Relaxed structures: AlB2N3

In AlB2N3, every Al atom was replaced by Sc, In or Sb. Each began in the structure of AlB2N3, and the atoms and the lattice relaxed within its symmetry.

AlB2N3 (P63/mmc), unstable to distortion according to a learned potential, relaxed in rev-vdW-DF2 (VASP):
{"group": "P6_3/mmc", "cell": {"a": 2.503, "c": 25.275}, "sites": [["Al", "2d", "1/3", "2/3", 0.75], ["B", "4f", "1/3", "2/3", 0.108], ["N", "2a", 0, 0, 0], ["N", "4e", 0, 0, 0.1091]]}

ScB2N3 (P63/mmc), unstable to distortion according to a learned potential, relaxed in rev-vdW-DF2 (VASP):
{"group": "P6_3/mmc", "cell": {"a": 2.575, "c": 17.355}, "sites": [["B", "4f", "1/3", "2/3", 0.1139], ["N", "2a", 0, 0, 0], ["N", "4e", 0, 0, 0.1388], ["Sc", "2d", "1/3", "2/3", 0.75]]}

InB2N3 (P63/mmc), unstable to distortion according to a learned potential, relaxed in rev-vdW-DF2 (VASP):
{"group": "P6_3/mmc", "cell": {"a": 2.575, "c": 25.629}, "sites": [["B", "4f", "1/3", "2/3", 0.1061], ["In", "2d", "1/3", "2/3", 0.75], ["N", "2a", 0, 0, 0], ["N", "4e", 0, 0, 0.1074]]}

ScB2N3 (P63/mmc), held on the lattice of AlB2N3, relaxed in rev-vdW-DF2 (VASP):
{"group": "P6_3/mmc", "cell": {"a": 2.503, "c": 25.279}, "sites": [["B", "4f", "1/3", "2/3", 0.1154], ["N", "2a", 0, 0, 0], ["N", "4e", 0, 0, 0.117], ["Sc", "2d", "1/3", "2/3", 0.75]]}
